Relaxed structures: In4Ga3AlP8

One point defect at a time was put into In4Ga3AlP8: P vacancy (next to 1 Al and 3 In); Ga vacancy (site 1 of 2). The perfect cell has 32 atoms. Its lattice was held, and the atoms relaxed.

In4Ga3AlP8 (Cm), relaxed in r2SCAN:
{"group": "Cm", "cell": {"a": 13.915, "b": 8.036, "c": 8.051, "beta": 125.31}, "sites": [["Al", "2a", 0.0004, 0, 0.0002], ["Ga", "2a", 0.0004, 0.5, 0.4999], ["Ga", "4b", 0.2497, 0.2501, 0.4996], ["In", "2a", 0.0001, 0.5, 0.9995], ["In", "2a", 0.4995, 0.5, 0.5], ["In", "4b", 0.2492, 0.2502, 0.9994], ["P", "2a", 0.3702, 0.5, 0.6304], ["P", "2a", 0.3704, 0, 0.6105], ["P", "2a", 0.3806, 0, 0.1422], ["P", "2a", 0.3808, 0.5, 0.1188], ["P", "4b", 0.1249, 0.2391, 0.1358], ["P", "4b", 0.125, 0.2605, 0.6144]]}

In4Ga3AlP8 (Cm), relaxed in PBEsol:
{"group": "Cm", "cell": {"a": 13.864, "b": 8.006, "c": 8.019, "beta": 125.28}, "sites": [["Al", "2a", 0.0004, 0, 0.9996], ["Ga", "2a", 0.0004, 0.5, 0.5003], ["Ga", "4b", 0.2499, 0.25, 0.4998], ["In", "2a", 0.4996, 0.5, 0.5002], ["In", "2a", 0.5, 0, 0.9993], ["In", "4b", 0.2491, 0.2502, 0.9993], ["P", "2a", 0.37, 0.5, 0.6299], ["P", "2a", 0.3704, 0, 0.6106], ["P", "2a", 0.3805, 0, 0.1421], ["P", "2a", 0.3807, 0.5, 0.1189], ["P", "4b", 0.125, 0.2603, 0.6145], ["P", "4b", 0.125, 0.2395, 0.136]]}

In4Ga3AlP8 (Cm), relaxed in r2SCAN+rVV10:
{"group": "Cm", "cell": {"a": 13.871, "b": 8.011, "c": 8.026, "beta": 125.3}, "sites": [["Al", "2a", 0.0003, 0, 0], ["Ga", "2a", 0.0004, 0.5, 0.5001], ["Ga", "4b", 0.2498, 0.2501, 0.4997], ["In", "2a", 0.0001, 0.5, 0.9993], ["In", "2a", 0.4995, 0.5, 0.5001], ["In", "4b", 0.2492, 0.2501, 0.9993], ["P", "2a", 0.37, 0.5, 0.6303], ["P", "2a", 0.3703, 0, 0.6103], ["P", "2a", 0.3808, 0, 0.1424], ["P", "2a", 0.3808, 0.5, 0.1187], ["P", "4b", 0.1249, 0.2605, 0.6143], ["P", "4b", 0.125, 0.2391, 0.1361]]}

A neutral P vacancy (next to 1 Al and 3 In) in In4Ga3AlP8 (Cm), 32-atom cell, spin-polarized, relaxed in r2SCAN:
31
Lattice="0 -8.0362 0 -2.3119 4.0181 -6.5674 13.9147 0 -0.0154" pbc="T T T"
In 4.646 -4.018 -6.574
In 8.261 -2.273 -6.468
In 8.261 2.273 -6.468
P 2.463 0 -5.8
P -1.256 -2.086 -5.665
P 5.809 -1.948 -5.687
P 9.197 0 -5.664
P 5.809 1.948 -5.687
P -1.256 2.086 -5.665
P 2.302 -4.018 -5.637
In 9.264 -4.018 -3.53
Ga 12.689 -6.006 -3.275
Ga 2.309 -4.018 -3.286
Ga 5.805 -2.011 -3.299
Ga 12.689 -2.03 -3.275
In 2.31 0 -3.287
Ga 9.312 0 -3.314
Ga 5.805 2.011 -3.299
P -0.016 -4.018 -2.558
P 6.965 0 -2.565
P 10.449 -6.092 -2.506
P 3.517 -5.94 -2.538
P 6.888 -4.018 -2.462
P 3.517 -2.096 -2.538
P 10.449 -1.944 -2.506
P -0.141 0 -2.431
In 3.461 -6.02 -0.009
Al 7.05 -4.018 -0.025
In 13.826 -4.018 -0.018
In 3.461 -2.017 -0.009
Al 0.097 0 -0.048

A neutral P vacancy (next to 1 Al and 3 In) in In4Ga3AlP8 (Cm), 32-atom cell, spin-polarized, relaxed in PBEsol:
31
Lattice="0 -8.0056 0 -2.3055 4.0028 -6.5447 13.8637 0 -0.0108" pbc="T T T"
In 8.242 -2.259 -6.452
In 8.242 2.259 -6.452
P 2.445 0 -5.777
P 5.799 -1.945 -5.668
P 5.799 1.945 -5.668
P 2.295 -4.003 -5.617
P -1.26 -2.086 -5.645
P 9.168 0 -5.647
P -1.26 2.086 -5.645
In 9.245 -4.003 -3.514
Ga 12.652 -5.988 -3.263
Ga 2.299 -4.003 -3.27
Ga 5.786 -2.002 -3.286
Ga 12.652 -2.018 -3.263
In 2.292 0 -3.267
Ga 9.279 0 -3.299
Ga 5.786 2.002 -3.286
P 6.944 0 -2.555
P 10.415 -6.067 -2.494
P 3.505 -5.92 -2.528
P -0.013 -4.003 -2.547
P 6.871 -4.003 -2.461
P 3.505 -2.086 -2.528
P 10.415 -1.939 -2.494
P -0.147 0 -2.413
In 3.44 -6.001 -0.009
Al 7.028 -4.003 -0.028
In 13.791 -4.003 -0.011
In 3.44 -2.005 -0.009
In 6.934 0 -0.007
Al 13.856 0 -0.022

A neutral P vacancy (next to 1 Al and 3 In) in In4Ga3AlP8 (Cm), 32-atom cell, spin-polarized, relaxed in r2SCAN+rVV10:
31
Lattice="0 -8.0106 0 -2.3046 4.0053 -6.5477 13.8715 0 -0.0156" pbc="T T T"
In 4.632 4.005 -6.555
In 8.249 -2.273 -6.449
In 8.249 2.273 -6.449
P 2.46 0 -5.784
P 5.801 -1.945 -5.671
P 5.801 1.945 -5.671
P 2.295 -4.005 -5.619
P -1.258 -2.084 -5.648
P 9.169 0 -5.648
P -1.258 2.084 -5.648
In 9.24 -4.005 -3.525
Ga 12.651 -5.989 -3.268
Ga 2.3 -4.005 -3.275
Ga 5.788 -2.004 -3.289
Ga 12.651 -2.022 -3.268
In 2.299 0 -3.275
Ga 9.283 0 -3.304
Ga 5.788 2.004 -3.289
P -0.016 -4.005 -2.551
P 6.944 0 -2.558
P 10.417 -6.072 -2.497
P 3.506 -5.921 -2.531
P 6.871 -4.005 -2.459
P 3.506 -2.089 -2.531
P 10.417 -1.939 -2.497
P -0.145 0 -2.422
In 3.446 -6.001 -0.009
Al 7.038 -4.005 -0.028
In 13.789 -4.005 -0.018
In 3.446 -2.009 -0.009
Al 0.046 0 -0.035

A neutral Ga vacancy (site 1 of 2) in In4Ga3AlP8 (Cm), 32-atom cell, spin-polarized, relaxed in r2SCAN:
31
Lattice="0 -8.0362 0 -2.3119 4.0181 -6.5674 13.9147 0 -0.0154" pbc="T T T"
Al 4.666 0 -6.565
In 4.57 -4.018 -6.5
P 9.41 -4.018 -5.818
P 2.446 0 -5.789
P -1.167 -2.098 -5.735
P 5.769 -1.925 -5.671
P 9.292 0 -5.661
P 5.769 1.925 -5.671
P -1.167 2.098 -5.735
P 2.339 -4.018 -5.335
Ga 12.718 -1.963 -3.369
Ga 12.718 1.963 -3.369
Ga 5.789 -6.041 -3.268
In 9.263 -4.018 -3.311
Ga 5.789 -1.996 -3.268
In 2.391 0 -3.273
Ga 9.243 0 -3.301
P 10.466 -6.124 -2.566
P -0.274 -4.018 -2.555
P 10.466 -1.912 -2.566
P 3.554 -5.893 -2.55
P 3.554 -2.143 -2.55
P -0.069 0 -2.478
P 6.966 0 -2.519
P 6.879 -4.018 -2.432
In 3.561 -6.095 -0.009
In 10.426 -6.034 -0.034
In 0.039 -4.018 -0.037
In 10.426 -2.003 -0.034
In 3.561 -1.941 -0.009
Al 0.014 0 -0.044

A neutral Ga vacancy (site 1 of 2) in In4Ga3AlP8 (Cm), 32-atom cell, spin-polarized, relaxed in PBEsol:
31
Lattice="0 -8.0056 0 -2.3055 4.0028 -6.5447 13.8637 0 -0.0108" pbc="T T T"
In 1.231 -2.087 -6.543
Al 4.637 0 -6.536
In 1.231 2.087 -6.543
In 4.515 -4.003 -6.443
P 9.365 -4.003 -5.796
P 2.419 0 -5.753
P -1.183 -2.077 -5.725
P 9.26 0 -5.654
P -1.183 2.077 -5.725
P 5.734 -1.922 -5.635
P 5.734 1.922 -5.635
P 2.295 -4.003 -5.184
In 9.228 -4.003 -3.295
Ga -1.162 -1.999 -3.338
Ga 9.221 0 -3.287
Ga -1.162 1.999 -3.338
Ga 5.752 -6.018 -3.237
Ga 5.752 -1.987 -3.237
In 2.385 0 -3.233
P -0.06 -4.003 -2.668
P 10.439 -6.093 -2.559
P 10.439 -1.913 -2.559
P 3.508 -5.823 -2.546
P 3.508 -2.183 -2.546
P -0.078 0 -2.485
P 6.928 0 -2.485
P 6.847 -4.003 -2.419
In 0.037 -4.003 -0.136
Al 0.017 0 -0.062
In 10.381 -6.012 -0.036
In 10.381 -1.993 -0.036

A neutral Ga vacancy (site 1 of 2) in In4Ga3AlP8 (Cm), 32-atom cell, spin-polarized, relaxed in r2SCAN+rVV10:
31
Lattice="0 -8.0106 0 -2.3046 4.0053 -6.5477 13.8715 0 -0.0156" pbc="T T T"
In 4.546 -4.005 -6.472
Al 4.652 0 -6.546
P 9.381 -4.005 -5.802
P 2.438 0 -5.769
P -1.163 -2.091 -5.721
P 5.75 -1.92 -5.651
P 5.75 1.92 -5.651
P -1.163 2.091 -5.721
P 9.267 0 -5.646
P 2.326 -4.005 -5.276
Ga 12.686 -1.96 -3.362
Ga 12.686 1.96 -3.362
Ga 5.762 -6.018 -3.255
In 9.234 -4.005 -3.301
Ga 5.762 -1.992 -3.255
In 2.39 0 -3.256
Ga 9.212 0 -3.29
P 10.438 -6.104 -2.561
P -0.236 -4.005 -2.568
P 10.438 -1.907 -2.561
P 3.526 -5.849 -2.548
P 3.526 -2.161 -2.548
P -0.067 0 -2.475
P 6.935 0 -2.506
P 6.856 -4.005 -2.425
In 0.044 -4.005 -0.052
In 3.552 -6.081 -0.009
In 10.392 -6.014 -0.036
In 10.392 -1.996 -0.036
In 3.552 -1.929 -0.009
Al 0.016 0 -0.049
